Relaxed structures: Mg4ScSe5

In Mg4ScSe5, one Mg atom in 20 (site 2 of 2) was replaced by Ca or Cd. All runs used one cell of 50 atoms, in which the atoms and the lattice relaxed.

Ca substituting for Mg (site 2 of 2) in Mg4ScSe5 (I4/mmm), 1 in 20, relaxed in r2SCAN:
{"group": "I4", "cell": {"a": 8.652, "c": 27.686}, "sites": [["Ca", "2a", 0, 0, 0.7979], ["Mg", "2a", 0, 0, 0.0001], ["Mg", "2a", 0, 0, 0.4005], ["Mg", "2a", 0, 0, 0.5971], ["Mg", "8c", 0.0998, 0.6997, 0.9012], ["Mg", "8c", 0.1002, 0.6992, 0.0991], ["Mg", "8c", 0.1005, 0.6997, 0.4996], ["Mg", "8c", 0.1032, 0.7016, 0.301], ["Sc", "2a", 0, 0, 0.2001], ["Sc", "8c", 0.0982, 0.7065, 0.7001], ["Se", "2a", 0, 0, 0.0997], ["Se", "2a", 0, 0, 0.3004], ["Se", "2a", 0, 0, 0.4995], ["Se", "2a", 0, 0, 0.6948], ["Se", "2a", 0, 0, 0.9032], ["Se", "8c", 0.0982, 0.6998, 0.1997], ["Se", "8c", 0.1004, 0.6993, 0.0003], ["Se", "8c", 0.1007, 0.6992, 0.5991], ["Se", "8c", 0.101, 0.7003, 0.4006], ["Se", "8c", 0.1044, 0.6879, 0.8009]]}

Ca substituting for Mg (site 2 of 2) in Mg4ScSe5 (I4/mmm), 1 in 20, relaxed in PBEsol:
{"group": "I4", "cell": {"a": 8.596, "c": 27.529}, "sites": [["Ca", "2a", 0, 0, 0.7979], ["Mg", "2a", 0, 0, 0.0003], ["Mg", "2a", 0, 0, 0.4001], ["Mg", "2a", 0, 0, 0.597], ["Mg", "8c", 0.0997, 0.6998, 0.9009], ["Mg", "8c", 0.1002, 0.6993, 0.0993], ["Mg", "8c", 0.1005, 0.6997, 0.4997], ["Mg", "8c", 0.1041, 0.7017, 0.3009], ["Sc", "2a", 0, 0, 0.2002], ["Sc", "8c", 0.0984, 0.7055, 0.7002], ["Se", "2a", 0, 0, 0.1004], ["Se", "2a", 0, 0, 0.2998], ["Se", "2a", 0, 0, 0.4994], ["Se", "2a", 0, 0, 0.6951], ["Se", "2a", 0, 0, 0.9029], ["Se", "8c", 0.0984, 0.6998, 0.1998], ["Se", "8c", 0.1003, 0.6994, 0.0004], ["Se", "8c", 0.1007, 0.6994, 0.5998], ["Se", "8c", 0.1009, 0.7003, 0.4004], ["Se", "8c", 0.1037, 0.6878, 0.8002]]}

Cd substituting for Mg (site 2 of 2) in Mg4ScSe5 (I4/mmm), 1 in 20, relaxed in r2SCAN:
{"group": "I4", "cell": {"a": 8.65, "c": 27.734}, "sites": [["Cd", "2a", 0, 0, 0.4028], ["Mg", "2a", 0, 0, 0.0004], ["Mg", "2a", 0, 0, 0.1985], ["Mg", "2a", 0, 0, 0.6011], ["Mg", "8c", 0.0997, 0.7001, 0.5007], ["Mg", "8c", 0.1006, 0.6996, 0.6983], ["Mg", "8c", 0.1006, 0.6999, 0.0994], ["Mg", "8c", 0.1043, 0.7014, 0.9014], ["Sc", "2a", 0, 0, 0.8], ["Sc", "8c", 0.1012, 0.6965, 0.2997], ["Se", "2a", 0, 0, 0.1001], ["Se", "2a", 0, 0, 0.2975], ["Se", "2a", 0, 0, 0.5048], ["Se", "2a", 0, 0, 0.6997], ["Se", "2a", 0, 0, 0.9001], ["Se", "8c", 0.1006, 0.6991, 0.1995], ["Se", "8c", 0.1007, 0.6985, 0.6002], ["Se", "8c", 0.1008, 0.7001, 0.0007], ["Se", "8c", 0.1019, 0.7002, 0.7991], ["Se", "8c", 0.1036, 0.6903, 0.3998]]}

Cd substituting for Mg (site 2 of 2) in Mg4ScSe5 (I4/mmm), 1 in 20, relaxed in PBEsol:
{"group": "I4", "cell": {"a": 8.595, "c": 27.582}, "sites": [["Cd", "2a", 0, 0, 0.8036], ["Mg", "2a", 0, 0, 0.0016], ["Mg", "2a", 0, 0, 0.4002], ["Mg", "2a", 0, 0, 0.5989], ["Mg", "8c", 0.0997, 0.7, 0.9004], ["Mg", "8c", 0.1005, 0.6995, 0.0984], ["Mg", "8c", 0.1006, 0.7, 0.4995], ["Mg", "8c", 0.1045, 0.7015, 0.3011], ["Sc", "2a", 0, 0, 0.2], ["Sc", "8c", 0.1012, 0.6969, 0.6997], ["Se", "2a", 0, 0, 0.1004], ["Se", "2a", 0, 0, 0.2995], ["Se", "2a", 0, 0, 0.5001], ["Se", "2a", 0, 0, 0.6984], ["Se", "2a", 0, 0, 0.9047], ["Se", "8c", 0.1006, 0.6992, 0.6001], ["Se", "8c", 0.1006, 0.6986, 0.0002], ["Se", "8c", 0.1006, 0.7002, 0.4004], ["Se", "8c", 0.1017, 0.7002, 0.1992], ["Se", "8c", 0.1028, 0.6911, 0.7992]]}
